Relaxed structures: Mn3Fe4

The amount of Cr in Mn3Fe4 was varied, by putting it in place of one Fe atom (site 3 of 4) in cells of 28 and 7 atoms. In each cell the atoms and the lattice relaxed.

Mn3Fe4 (R3m), spin-polarized, not the ground state, relaxed in r2SCAN+rVV10:
{"group": "R3m", "cell": {"a": 2.65, "c": 45.511}, "sites": [["Fe", "3a", 0, 0, 0.287], ["Fe", "3a", 0, 0, 0.7122], ["Fe", "3a", 0, 0, 0.8583], ["Fe", "3a", 0, 0, 0.9997], ["Mn", "3a", 0, 0, 0.1442], ["Mn", "3a", 0, 0, 0.4258], ["Mn", "3a", 0, 0, 0.573]]}

Cr substituting for Fe (site 3 of 4) in Mn3Fe4 (R3m), 6.25% Cr, spin-polarized, not the ground state, relaxed in r2SCAN (doubtful):
{"group": "R3m", "cell": {"a": 5.317, "c": 45.663}, "sites": [["Cr", "3a", 0, 0, 0.1414], ["Fe", "3a", 0, 0, 0.0004], ["Fe", "3a", 0, 0, 0.2878], ["Fe", "3a", 0, 0, 0.7132], ["Fe", "9b", 0.0003, 0.5002, 0.7132], ["Fe", "9b", 0.0012, 0.5006, 0.1418], ["Fe", "9b", 0.0014, 0.5007, 0.2877], ["Fe", "9b", 0.1668, 0.3335, 0.3338], ["Mn", "3a", 0, 0, 0.4267], ["Mn", "3a", 0, 0, 0.5731], ["Mn", "3a", 0, 0, 0.8562], ["Mn", "9b", 0.004, 0.502, 0.4268], ["Mn", "9b", 0.1676, 0.3352, 0.9076], ["Mn", "9b", 0.17, 0.34, 0.1895]]}

Cr substituting for Fe (site 3 of 4) in Mn3Fe4 (R3m), 6.25% Cr, spin-polarized, not the ground state, relaxed in PBEsol (doubtful):
{"group": "R3m", "cell": {"a": 4.89, "c": 41.994}, "sites": [["Cr", "3a", 0, 0, 0.1427], ["Fe", "3a", 0, 0, 0], ["Fe", "3a", 0, 0, 0.2853], ["Fe", "3a", 0, 0, 0.7148], ["Fe", "9b", 0, 0.5, 0.2861], ["Fe", "9b", 0.0002, 0.5001, 0.1428], ["Fe", "9b", 0.0005, 0.5003, 0], ["Fe", "9b", 0.1671, 0.3341, 0.0471], ["Mn", "3a", 0, 0, 0.4288], ["Mn", "3a", 0, 0, 0.5713], ["Mn", "3a", 0, 0, 0.857], ["Mn", "9b", 0.0019, 0.5009, 0.4278], ["Mn", "9b", 0.167, 0.3341, 0.9055], ["Mn", "9b", 0.1676, 0.3352, 0.1907]]}

Cr substituting for Fe (site 3 of 4) in Mn3Fe4 (R3m), 25% Cr, spin-polarized, not the ground state, relaxed in r2SCAN (doubtful):
7
Lattice="2.6759 0 0 -1.3379 -2.3174 0 0 1.5449 -14.6702" pbc="T T T"
Fe 0 0 -12.614
Mn 1.338 0.772 -10.507
Mn 1.338 -0.772 -8.392
Cr 0 0 -6.219
Mn 0 -1.545 -4.194
Fe 1.338 -0.772 -2.077
Fe 0 0 -0.007

Cr substituting for Fe (site 3 of 4) in Mn3Fe4 (R3m), 25% Cr, spin-polarized, not the ground state, relaxed in PBEsol:
7
Lattice="2.4403 0 0 -1.2201 -2.1133 0 0 1.4089 -14.059" pbc="T T T"
Fe 1.22 -0.704 -14.043
Fe 0 0 -12.078
Mn 1.22 0.704 -10.073
Mn 1.22 -0.704 -8.114
Cr 0 0 -6.026
Mn 0 -1.409 -3.919
Fe 1.22 -0.704 -1.983

Cr substituting for Fe (site 3 of 4) in Mn3Fe4 (R3m), 25% Cr, spin-polarized, not the ground state, relaxed in r2SCAN+rVV10 (doubtful):
7
Lattice="2.6669 0 0 -1.3335 -2.3096 0 0 1.5398 -14.7406" pbc="T T T"
Fe 0 0 -12.714
Mn 1.333 0.77 -10.554
Mn 1.333 -0.77 -8.309
Cr 0 0 -6.268
Mn 0 -1.54 -4.219
Fe 1.333 -0.77 -2.11
Fe 0 0 -0.047
